Relaxed structures: AgCd2GaS2Se2

In AgCd2GaS2Se2, one Se atom in 8 (next to 3 Cd and 1 Ga) was replaced by Cl, Te or Bi. All runs used one cell of 32 atoms, in which the atoms and the lattice relaxed.

AgCd2GaS2Se2 (Cm), relaxed in r2SCAN:
{"group": "Cm", "cell": {"a": 15.096, "b": 4.075, "c": 7.269, "beta": 116.09}, "sites": [["Ag", "2a", 0.4985, 0.5, 0.0051], ["Cd", "2a", 0.2623, 0, 0.5719], ["Cd", "2a", 0.2831, 0.5, 0.1259], ["Ga", "2a", 0.0153, 0.5, 0.5451], ["S", "2a", 0.4481, 0, 0.7668], ["S", "2a", 0.4713, 0.5, 0.339], ["Se", "2a", 0.1944, 0.5, 0.7077], ["Se", "2a", 0.1945, 0, 0.1826]]}

Cl substituting for Se (next to 3 Cd and 1 Ga) in AgCd2GaS2Se2 (Cm), 1 in 8, relaxed in r2SCAN:
32
Lattice="0 -8.3241 0 3.0993 4.1621 -6.475 11.8388 4.1621 6.5899" pbc="T T T"
Ga 1.601 -6.243 -3.04
Ga 9.095 -0.022 -2.873
Ga 9.095 4.184 -2.873
Cd 5.286 -4.259 -2.769
Cd 5.286 0.097 -2.769
Cl 3.771 -2.081 -1.998
Se 3.799 2.081 -1.872
Se 11.285 0.002 -1.797
Se 11.285 4.16 -1.797
S 7.369 -0.022 -1.387
S 7.369 4.184 -1.387
Ag 7.392 -2.081 0.135
Ag 14.885 0.015 0.087
Ag 7.486 2.081 0.076
Ag 14.885 4.147 0.087
Cd 3.94 -6.243 0.862
Cd 11.306 -0.015 0.912
Cd 11.306 4.177 0.912
Cd 3.84 -2.081 1.024
Se 2.379 -4.187 1.149
Se 2.379 0.025 1.149
Se 9.811 -2.081 1.271
Se 9.853 2.081 1.305
S 5.991 -2.081 2.339
S 13.489 -0.023 2.296
S 6.02 2.081 2.31
S 13.489 4.185 2.296
Ga 13.288 2.081 3.396
Cd 9.594 -2.081 3.82
Cd 9.605 2.081 3.857
S 11.78 -2.081 5.09
S 11.825 2.081 5.108

Cl substituting for Se (next to 3 Cd and 1 Ga) in AgCd2GaS2Se2 (Cm), 1 in 8, relaxed in PBEsol:
32
Lattice="0 -8.2785 0 3.0584 4.1393 -6.3696 11.7542 4.1393 6.517" pbc="T T T"
Ga 1.58 -6.209 -2.994
Ga 9.014 -0.019 -2.814
Ga 9.014 4.158 -2.814
Cd 5.235 -4.24 -2.708
Cd 5.235 0.101 -2.708
Cl 3.734 -2.07 -1.964
Se 3.764 2.07 -1.815
Se 11.199 0 -1.734
Se 11.199 4.139 -1.734
S 7.29 -0.018 -1.314
S 7.29 4.157 -1.314
Ag 7.339 -2.07 0.126
Ag 7.411 2.07 0.078
Cd 3.904 -6.209 0.896
Cd 3.803 -2.07 1.044
Cd 11.216 -0.011 0.95
Cd 11.216 4.151 0.95
Se 2.344 -4.164 1.118
Se 2.344 0.024 1.118
Se 9.721 -2.07 1.252
Se 9.754 2.07 1.28
S 5.967 -2.07 2.284
S 13.4 -0.026 2.261
S 5.999 2.07 2.261
S 13.4 4.166 2.261
Ga 13.202 2.07 3.377
Cd 9.519 -2.07 3.785
Cd 9.537 2.07 3.819
S 11.674 -2.07 5.072
S 11.722 2.07 5.089
Ag 11.707 -4.127 6.471
Ag 11.707 -0.012 6.471

Cl substituting for Se (next to 3 Cd and 1 Ga) in AgCd2GaS2Se2 (Cm), 1 in 8, relaxed in HSE06:
32
Lattice="0 -8.3253 0 3.1471 4.1626 -6.5275 11.9259 4.1626 6.5977" pbc="T T T"
Ga 1.612 -6.244 -3.087
Ga 9.185 -0.024 -2.938
Ga 9.185 4.187 -2.938
Cd 5.323 -4.262 -2.766
Cd 5.323 0.1 -2.766
Cl 3.768 -2.081 -2.063
Se 3.817 2.081 -1.886
Se 11.376 -0.002 -1.834
Se 11.376 4.165 -1.834
S 7.453 -0.017 -1.455
S 7.453 4.18 -1.455
Ag 7.615 2.081 0.036
Ag 7.549 -2.081 0.078
Cd 3.946 -6.244 0.868
Cd 11.373 -0.013 0.88
Cd 11.373 4.176 0.88
Cd 3.851 -2.081 1.121
Se 2.399 -4.186 1.201
Se 2.399 0.023 1.201
Se 9.902 -2.081 1.306
Se 9.936 2.081 1.322
S 13.583 -0.014 2.234
S 13.583 4.176 2.234
S 6.052 -2.081 2.317
S 6.056 2.081 2.284
Ga 13.39 2.081 3.362
Cd 9.658 -2.081 3.857
Cd 9.666 2.081 3.876
S 11.882 -2.081 5.062
S 11.916 2.081 5.069
Ag 11.944 -0.011 6.545
Ag 11.944 4.173 6.545

Te substituting for Se (next to 3 Cd and 1 Ga) in AgCd2GaS2Se2 (Cm), 1 in 8, relaxed in r2SCAN:
32
Lattice="0 -8.1719 0 3.2346 4.0859 -6.5657 12.005 4.0859 6.5122" pbc="T T T"
Ga 1.692 -6.129 -3.019
Ga 1.606 -2.043 -3.047
Ga 9.35 0.011 -3.014
Ga 9.35 4.075 -3.014
Cd 5.45 -4.191 -2.827
Cd 5.45 0.105 -2.827
Se 11.534 -0.001 -1.951
Se 11.534 4.086 -1.951
Te 3.951 -2.043 -1.903
Se 3.869 2.043 -1.917
S 7.633 0.036 -1.562
S 7.633 4.05 -1.562
Ag 7.605 -2.043 -0.066
Ag 15.22 -0.014 -0.031
Ag 15.22 4.1 -0.031
Ag 7.584 2.043 0.061
Cd 3.869 -6.129 0.842
Cd 11.478 -0.027 0.776
Cd 11.478 4.113 0.776
Cd 3.93 -2.043 0.934
Se 2.367 -4.071 1.198
Se 9.941 -2.043 1.198
Se 2.367 -0.015 1.198
Se 9.999 2.043 1.165
S 13.662 -0.014 2.127
S 13.662 4.1 2.127
S 6.135 -2.043 2.201
S 6.069 2.043 2.204
Cd 9.733 2.043 3.703
Cd 9.786 -2.043 3.753
S 11.996 -2.043 4.978
S 11.925 2.043 4.955

Te substituting for Se (next to 3 Cd and 1 Ga) in AgCd2GaS2Se2 (Cm), 1 in 8, relaxed in PBEsol:
32
Lattice="0 -8.1388 0 3.1827 4.0694 -6.4442 11.9298 4.0694 6.4495" pbc="T T T"
Ga 1.668 -6.104 -2.975
Ga 1.58 -2.035 -3.002
Ga 9.26 0.006 -2.937
Ga 9.26 4.063 -2.937
Cd 5.393 -4.178 -2.755
Cd 5.393 0.108 -2.755
Te 3.918 -2.035 -1.853
Se 11.439 0.001 -1.865
Se 3.839 2.035 -1.856
Se 11.439 4.068 -1.865
S 7.541 0.029 -1.468
S 7.541 4.04 -1.468
Ag 7.529 -2.035 -0.042
Ag 15.095 4.08 0.009
Ag 15.095 8.128 0.009
Ag 7.545 2.035 0.058
Cd 11.387 -0.03 0.833
Cd 11.387 4.099 0.833
Cd 3.846 -6.104 0.875
Cd 3.9 -2.035 0.958
Se 2.34 -4.055 1.162
Se 9.845 -2.035 1.195
Se 2.34 -0.014 1.162
Se 9.912 2.035 1.172
S 13.577 -0.014 2.107
S 13.577 4.084 2.107
S 6.107 -2.035 2.156
S 6.049 2.035 2.152
Cd 9.717 -2.035 3.736
Cd 9.667 2.035 3.697
S 11.897 -2.035 4.978
S 11.83 2.035 4.962

Te substituting for Se (next to 3 Cd and 1 Ga) in AgCd2GaS2Se2 (Cm), 1 in 8, relaxed in HSE06:
32
Lattice="0 -8.1929 0 3.2626 4.0965 -6.6111 12.0376 4.0965 6.5221" pbc="T T T"
Ga 1.688 -6.145 -3.053
Ga 1.596 -2.048 -3.085
Ga 9.375 0.013 -3.067
Ga 9.375 4.083 -3.067
Cd 5.444 -4.19 -2.835
Cd 5.444 0.093 -2.835
Se 11.559 0.001 -1.977
Se 11.559 4.096 -1.977
Te 3.938 -2.048 -1.91
Se 3.872 2.048 -1.935
S 7.657 0.04 -1.613
S 7.657 4.056 -1.613
Ag 7.74 -2.048 -0.144
Ag 0.064 -4.084 -0.015
Ag 0.064 -0.013 -0.015
Ag 7.689 2.048 0.016
Cd 3.875 -6.145 0.838
Cd 11.509 -0.024 0.762
Cd 11.509 4.12 0.762
Cd 3.938 -2.048 0.934
Se 2.393 -4.082 1.237
Se 9.996 -2.048 1.22
Se 2.393 -0.014 1.237
Se 10.049 2.048 1.197
S 13.704 -0.011 2.107
S 13.704 4.108 2.107
S 6.147 -2.048 2.202
S 6.084 2.048 2.199
Cd 9.734 2.048 3.734
Cd 9.783 -2.048 3.774
S 11.954 2.048 4.938
S 12.023 -2.048 4.954

Bi substituting for Se (next to 3 Cd and 1 Ga) in AgCd2GaS2Se2 (Cm), 1 in 8, spin-polarized, relaxed in r2SCAN:
32
Lattice="0 -8.1336 0 3.2465 4.0668 -6.5414 12.1364 4.0668 6.5311" pbc="T T T"
Ga 1.668 -6.1 -3.045
Ga 1.601 -2.033 -2.985
Ga 9.458 0.013 -2.974
Ga 9.458 4.054 -2.974
Cd 5.544 -4.175 -2.832
Cd 5.544 0.108 -2.832
Se 11.632 -0.005 -1.908
Se 3.897 2.033 -1.948
Se 11.632 4.072 -1.908
Bi 4 -2.033 -1.825
S 7.717 0.059 -1.552
S 7.717 4.008 -1.552
Ag 7.688 -2.033 -0.088
Ag 15.327 4.116 0.04
Ag 15.327 8.084 0.04
Ag 7.677 2.033 0.114
Cd 3.935 -6.1 0.814
Cd 11.57 -0.06 0.817
Cd 11.57 4.127 0.817
Cd 4.014 -2.033 1.039
Se 2.394 -4.052 1.155
Se 2.394 -0.015 1.155
Se 10.107 2.033 1.164
Se 9.983 -2.033 1.256
S 13.758 -0.039 2.141
S 13.758 4.106 2.141
S 6.234 -2.033 2.22
S 6.123 2.033 2.208
Cd 9.812 2.033 3.695
Cd 9.921 -2.033 3.82
S 12.141 -2.033 5.025
S 11.98 2.033 4.967

Bi substituting for Se (next to 3 Cd and 1 Ga) in AgCd2GaS2Se2 (Cm), 1 in 8, spin-polarized, relaxed in PBEsol:
32
Lattice="0 -8.1144 0 3.1838 4.0572 -6.4009 12.0691 4.0572 6.4738" pbc="T T T"
Ga 1.64 -6.086 -2.989
Ga 1.571 -2.029 -2.933
Ga 9.364 0.005 -2.874
Ga 9.364 4.053 -2.874
Cd 5.485 -4.173 -2.748
Cd 5.485 0.116 -2.748
Se 3.864 2.029 -1.884
Bi 3.961 -2.029 -1.758
Se 11.534 -0.005 -1.802
Se 11.534 4.062 -1.802
S 7.617 0.051 -1.44
S 7.617 4.006 -1.44
Ag 7.596 -2.029 -0.046
Ag 7.642 2.029 0.125
Ag 15.198 4.096 0.099
Ag 15.198 8.075 0.099
Cd 3.919 -6.086 0.848
Cd 11.478 -0.066 0.893
Cd 11.478 4.123 0.893
Se 2.368 -4.044 1.107
Cd 3.976 -2.029 1.1
Se 2.368 -0.013 1.107
Se 10.028 2.029 1.179
Se 9.885 -2.029 1.26
S 13.672 -0.036 2.143
S 13.672 4.094 2.143
S 6.207 -2.029 2.183
S 6.104 2.029 2.162
Cd 9.754 2.029 3.695
Cd 9.852 -2.029 3.808
S 12.042 -2.029 5.034
S 11.891 2.029 4.986
